Relaxed structures: MgBeZn2Se4

The Mg and Zn atoms of MgBeZn2Se4 were arranged in different patterns on the sites that they share. All patterns used one cell of 16 atoms with 6 of these sites, and the atoms and the lattice relaxed.

MgBeZn2Se4 (Fmm2), relaxed in HSE06 (VASP):
{"group": "Fmm2", "cell": {"a": 8.013, "b": 8.014, "c": 11.03}, "sites": [["Be", "4a", 0, 0, 0.5], ["Mg", "4a", 0, 0, 0], ["Se", "8c", 0, 0.2264, 0.3797], ["Se", "8d", 0.2264, 0, 0.6204], ["Zn", "8b", 0.25, 0.25, 0.25]]}

MgBeZn2Se4 (Fmm2), relaxed in PBEsol (VASP):
{"group": "Fmm2", "cell": {"a": 7.974, "b": 7.976, "c": 10.928}, "sites": [["Be", "4a", 0, 0, 0.5], ["Mg", "4a", 0, 0, 0], ["Se", "8c", 0, 0.2257, 0.3785], ["Se", "8d", 0.2257, 0, 0.6215], ["Zn", "8b", 0.25, 0.25, 0.25]]}

MgBeZn2Se4 (Fmm2), relaxed in r2SCAN (VASP):
{"group": "Fmm2", "cell": {"a": 7.994, "b": 7.998, "c": 11.01}, "sites": [["Be", "4a", 0, 0, 0.5], ["Mg", "4a", 0, 0, 0], ["Se", "8c", 0, 0.2272, 0.3788], ["Se", "8d", 0.2272, 0, 0.6213], ["Zn", "8b", 0.25, 0.25, 0.2499]]}

MgBeZn2Se4 (C2), relaxed in HSE06 (VASP):
{"group": "C2", "cell": {"a": 7.933, "b": 11.264, "c": 5.61, "beta": 135.0}, "sites": [["Be", "2a", 0, 0.5, 0], ["Mg", "2b", 0, 0.75, 0.5], ["Se", "4c", 0.226, 0.3848, 0.4651], ["Se", "4c", 0.2391, 0.6152, 0.013], ["Zn", "2a", 0, 0.9999, 0], ["Zn", "2b", 0, 0.25, 0.5]]}

MgBeZn2Se4 (C2), relaxed in PBEsol (VASP):
{"group": "C2", "cell": {"a": 7.88, "b": 11.212, "c": 5.573, "beta": 134.99}, "sites": [["Be", "2a", 0, 0.5, 0], ["Mg", "2b", 0, 0.75, 0.5], ["Se", "4c", 0.2254, 0.3851, 0.4673], ["Se", "4c", 0.2418, 0.6149, 0.0164], ["Zn", "2a", 0, 0, 0], ["Zn", "2b", 0, 0.25, 0.5]]}

MgBeZn2Se4 (C2), relaxed in r2SCAN (VASP):
{"group": "C2", "cell": {"a": 7.918, "b": 11.249, "c": 5.599, "beta": 135.0}, "sites": [["Be", "2a", 0, 0.5001, 0], ["Mg", "2b", 0, 0.7501, 0.5], ["Se", "4c", 0.2269, 0.3844, 0.468], ["Se", "4c", 0.2412, 0.6156, 0.0141], ["Zn", "2a", 0, 0.9999, 0], ["Zn", "2b", 0, 0.2499, 0.5]]}

MgBeZn2Se4 (Ama2), relaxed in PBEsol (VASP):
{"group": "Ama2", "cell": {"a": 7.866, "b": 7.878, "c": 11.239}, "sites": [["Be", "4b", 0.25, 0.2479, 0.2499], ["Mg", "4a", 0, 0, 0.4999], ["Se", "4b", 0.25, 0.0157, 0.3614], ["Se", "4b", 0.25, 0.4833, 0.3686], ["Se", "8c", 0.0163, 0.2442, 0.1349], ["Zn", "4a", 0, 0, 0.0002], ["Zn", "4b", 0.25, 0.2487, 0.75]]}

MgBeZn2Se4 (Ama2), relaxed in r2SCAN (VASP):
{"group": "Ama2", "cell": {"a": 7.909, "b": 7.915, "c": 11.269}, "sites": [["Be", "4b", 0.25, 0.2474, 0.2499], ["Mg", "4a", 0, 0, 0.4998], ["Se", "4b", 0.25, 0.0155, 0.3627], ["Se", "4b", 0.25, 0.4838, 0.3688], ["Se", "8c", 0.0159, 0.245, 0.1343], ["Zn", "4a", 0, 0, 0.0003], ["Zn", "4b", 0.25, 0.2492, 0.7501]]}

MgBeZn2Se4 (Aem2), relaxed in PBEsol (VASP):
{"group": "Aem2", "cell": {"a": 7.881, "b": 7.865, "c": 11.23}, "sites": [["Be", "4c", 0.2573, 0.25, 0.2499], ["Mg", "4a", 0, 0, 0.0004], ["Se", "4c", 0.0181, 0.25, 0.1419], ["Se", "4c", 0.4854, 0.25, 0.1285], ["Se", "8d", 0.2585, 0.0164, 0.3649], ["Zn", "4b", 0.5, 0, 0.4995], ["Zn", "4c", 0.2544, 0.25, 0.7499]]}

MgBeZn2Se4 (Aem2), relaxed in r2SCAN (VASP):
{"group": "Aem2", "cell": {"a": 7.914, "b": 7.907, "c": 11.264}, "sites": [["Be", "4c", 0.2561, 0.25, 0.2498], ["Mg", "4a", 0, 0, 0.0005], ["Se", "4c", 0.0172, 0.25, 0.1402], ["Se", "4c", 0.4853, 0.25, 0.1286], ["Se", "8d", 0.2574, 0.016, 0.3656], ["Zn", "4b", 0.5, 0, 0.4996], ["Zn", "4c", 0.2543, 0.25, 0.7501]]}
